Relaxed structures: La3Au2Si4

Films of La3Au2Si4 with (010) faces were cut to different thicknesses. Each has the bulk's composition, and bare surfaces. Indices refer to the conventional cell of the ordered crystal (C2/m). The in-plane lattice was held at the bulk's, and all atoms relaxed.

The (010) surface of La3Au2Si4 (C2/m), 4.2 Å film, relaxed in r2SCAN (VASP):
18
Lattice="8.5255 0.0713 0 -1.8621 11.2796 0 0 0 15.1239" pbc="T T F"
Si -0.156 2.701 6.424
La -0.931 5.64 6.441
Si 6.82 8.65 6.424
Au 1.803 1.258 6.493
Au 4.86 10.093 6.493
La 5.432 2.003 6.681
La 1.231 9.348 6.681
Si 4.319 5.014 6.756
Si 2.345 6.337 6.756
Si 3.276 0.697 8.368
La 2.162 3.708 8.443
La 4.501 7.643 8.443
Si 3.387 10.654 8.368
Au 5.791 4.453 8.631
Au 0.872 6.898 8.631
La 0 0 8.683
Si 7.751 3.01 8.7
Si -1.087 8.341 8.7

The (010) surface of La3Au2Si4 (C2/m), 4.2 Å film, relaxed in PBEsol (VASP):
18
Lattice="8.446 0.0081 0 -1.9269 11.1049 0 0 0 15.1239" pbc="T T F"
Si -0.18 2.635 6.425
La -0.963 5.552 6.431
Si 6.699 8.478 6.425
Au 1.784 1.2 6.52
Au 4.735 9.913 6.52
La 5.35 1.923 6.716
Si 4.253 4.902 6.692
Si 2.266 6.211 6.692
La 1.169 9.19 6.716
Si 3.23 0.659 8.432
La 2.132 3.637 8.408
La 4.387 7.476 8.408
Si 3.289 10.454 8.432
Au 5.699 4.36 8.604
Au 0.82 6.753 8.604
La 0 0 8.693
Si 7.662 2.926 8.699
Si -1.143 8.187 8.699

The (010) surface of La3Au2Si4 (C2/m), 6.4 Å film, relaxed in r2SCAN (VASP):
27
Lattice="8.5255 0.0713 0 -1.8621 11.2796 0 0 0 17.2478" pbc="T T F"
Si -0.152 2.589 6.46
Si 4.266 4.984 6.537
La -0.931 5.64 6.467
Si 2.397 6.367 6.537
Si 6.815 8.762 6.46
La 5.348 1.957 6.626
La 1.316 9.394 6.626
Au 1.965 1.367 6.661
Au 4.699 9.984 6.661
La 0 0 8.624
Si 3.267 0.618 8.624
Si 7.583 3.155 8.624
La 2.174 3.854 8.624
Au 5.526 4.486 8.624
Au 1.137 6.865 8.624
La 4.489 7.497 8.624
Si -0.92 8.196 8.624
Si 3.397 10.733 8.624
Au 1.965 1.367 10.587
La 5.348 1.957 10.622
La 1.316 9.394 10.622
Au 4.699 9.984 10.587
Si 4.266 4.984 10.711
Si 2.397 6.367 10.711
Si -0.152 2.589 10.788
La -0.931 5.64 10.781
Si 6.815 8.762 10.788

The (010) surface of La3Au2Si4 (C2/m), 6.4 Å film, relaxed in PBEsol (VASP):
27
Lattice="8.446 0.0081 0 -1.9269 11.1049 0 0 0 17.2478" pbc="T T F"
Si -0.161 2.553 6.46
Si 4.231 4.92 6.542
La -0.963 5.552 6.493
Si 2.288 6.193 6.542
Si 6.68 8.56 6.46
Au 1.937 1.312 6.647
Au 4.582 9.801 6.647
La 5.28 1.867 6.65
La 1.239 9.246 6.65
La 0 0 8.624
Si 3.224 0.574 8.624
Si 7.495 3.047 8.624
La 2.134 3.74 8.624
Au 5.427 4.353 8.624
Au 1.092 6.76 8.624
La 4.385 7.373 8.624
Si -0.975 8.066 8.624
Si 3.295 10.539 8.624
Au 1.937 1.312 10.6
La 5.28 1.867 10.598
La 1.239 9.246 10.598
Au 4.582 9.801 10.6
Si 4.231 4.92 10.706
Si 2.288 6.193 10.706
Si -0.161 2.553 10.788
La -0.963 5.552 10.754
Si 6.68 8.56 10.788

The (010) surface of La3Au2Si4 (C2/m), 8.5 Å film, relaxed in r2SCAN (VASP):
36
Lattice="8.5255 0.0713 0 -1.8621 11.2796 0 0 0 19.3718" pbc="T T F"
Si -0.192 2.599 6.516
Si 4.322 4.987 6.546
La -0.931 5.64 6.503
Si 2.341 6.364 6.546
Si 6.855 8.752 6.516
Au 1.951 1.425 6.63
La 5.351 2.035 6.608
La 1.313 9.316 6.608
Au 4.712 9.926 6.63
Si 3.227 0.571 8.521
Si 3.437 10.78 8.521
La 0 0 8.564
La 2.184 3.863 8.596
La 4.48 7.488 8.596
Si 7.55 3.248 8.67
Au 5.404 4.417 8.728
Au 1.259 6.934 8.728
Si -0.886 8.103 8.67
Au 2.19 1.294 10.644
Au 4.473 10.057 10.644
Si 0.045 2.463 10.702
Si 6.619 8.888 10.702
La 5.411 1.848 10.776
La -0.931 5.64 10.808
La 1.253 9.503 10.776
Si 4.368 5.14 10.851
Si 2.296 6.211 10.851
Au 5.643 4.286 12.742
Au 1.02 7.065 12.742
Si 3.272 0.725 12.826
La 2.244 3.676 12.764
La 4.42 7.675 12.764
Si 3.391 10.626 12.826
La 0 0 12.869
Si 7.786 3.112 12.856
Si -1.123 8.239 12.856

The (010) surface of La3Au2Si4 (C2/m), 8.5 Å film, relaxed in PBEsol (VASP):
36
Lattice="8.446 0.0081 0 -1.9269 11.1049 0 0 0 19.3718" pbc="T T F"
Si -0.187 2.556 6.516
Si 4.254 4.88 6.542
La -0.963 5.552 6.532
Si 2.265 6.233 6.542
Si 6.706 8.557 6.516
Au 1.937 1.356 6.635
La 5.284 1.923 6.64
La 1.235 9.19 6.64
Au 4.582 9.757 6.635
La 0 0 8.577
Si 3.204 0.569 8.563
La 2.131 3.766 8.604
La 4.388 7.347 8.604
Si 3.315 10.544 8.563
Si 7.456 3.116 8.663
Au 5.332 4.308 8.705
Au 1.187 6.805 8.705
Si -0.937 7.997 8.663
Au 2.15 1.252 10.667
Si 0.027 2.444 10.708
Si 6.492 8.669 10.708
Au 4.369 9.861 10.667
La 5.351 1.794 10.768
Si 4.278 4.991 10.809
La -0.963 5.552 10.795
Si 2.241 6.122 10.809
La 1.168 9.319 10.768
La 2.199 3.638 12.732
Au 5.546 4.204 12.737
Au 0.973 6.909 12.737
La 4.32 7.475 12.732
La 0 0 12.84
Si 3.229 0.681 12.83
Si 3.29 10.432 12.83
Si 7.669 3.004 12.855
Si -1.15 8.109 12.855
